Crystal record: SbNbSe4 (Cmmm)

The starting structure is that of VO2 (P4_2/mnm), with V replaced by equal parts of Sb and Nb and O replaced by Se in one ordered arrangement.

Method
VASP relaxed the cell in PBE, with PBE PAW potentials (Se, Nb_sv, Sb), a 450 eV cutoff, Gaussian smearing of 0.1 eV. A copy was also relaxed with the machine-learned potential PET-MAD-S 1.6.

Computing times, on virtual CPUs of a shared Intel Xeon (Granite Rapids) server
Method | k-points | One run
PBE (VASP) | 6×6×11 | 2.7 min on 1 CPU
r2SCAN (VASP) | 6×6×11 | 3.9 min on 2 CPUs
PET-MAD-S 1.6 | n/a | under 1 s on 1 CPU
One run is the wall time to compute the 6-atom cell from scratch, at fixed geometry with those k-points, plus any analysis of its bands, orbitals and charges, which differs between methods.

A machine-learned potential finds that this structure, once disturbed, distorts and gains at least 78 meV per atom. The density of states is a broadened average over interpolated bands, and can be 20% or more from the value at the Fermi level itself.

Structure
Orthorhombic, Cmmm (No. 65), with a = 9.223 Å, b = 9.348 Å, c = 3.822 Å
Se 4g (0.281, 0, 0), 4j (0, 0.188, 1/2)
Nb 2a (0, 0, 0)
Sb 2c (0, 1/2, 1/2)

Stability
At 0 K, PET-MAD-S 1.6 finds it unstable, with imaginary vibration at the zone centre (down to 117i cm⁻¹).

Properties
Method | Formation energy (eV/atom) | Volume per atom (Å³) | Density of states at E_F (states/eV per atom)
PBE | −0.314 | 27.46 | 0.33
PET-MAD-S 1.6 | −0.385 | 26.83 | n/a

It has no band gap in PBE, and the states at the Fermi level are mainly Se p and Nb d.